Computed properties of W2HfVS8 (Pmm2)

This crystal was derived from W2MoVS8 (Pmm2; itself made from WS2 by substitution) by replacing Mo by Hf.

How was it computed?
The geometry is from PBE+D3(BJ) (VASP, 500 eV cutoff) under symmetry constraints.

Computing times, on virtual CPUs of a shared server
Method | k-points | One run
PBE+D3(BJ) (VASP) | 11×3×6 | 4.7 min on 2 CPUs
rSCAN (VASP) | 11×3×6 | 8.5 min on 2 CPUs
One run is the wall time to compute the 12-atom cell from scratch, at fixed geometry with those k-points, plus any analysis of its bands, orbitals and charges, which differs between methods.

The density of states is a broadened average over interpolated bands, and can be 20% or more from the value at the Fermi level itself. The formation energy's elemental references include the S8 molecule.

Where are the atoms?
{"space_group": "Pmm2 (No. 25)", "abc_angstrom": [3.219, 11.92, 5.64], "angles": [90, 90, 90], "sites": [["S", "2g", 0, 0.1244, 0.8275], ["S", "2h", 0.5, 0.3626, 0.6574], ["S", "2h", 0.5, 0.1258, 0.3383], ["S", "2g", 0, 0.3696, 0.1794], ["V", "1c", 0.5, 0, 0.6699], ["Hf", "1b", 0, 0.5, 0.8228], ["W", "1d", 0.5, 0.5, 0.3394], ["W", "1a", 0, 0, 0.1628]]}

What does the calculation predict?
Formation energy (eV/atom): PBE+D3(BJ) gives −1.009
Volume per atom (Å³): PBE+D3(BJ) gives 18.04
Density of states within 0.4 eV of E_F (states/eV per atom): PBE+D3(BJ) gives 0.47

It has no band gap in PBE+D3(BJ), and the states at the Fermi level are mainly W d, V d and S p.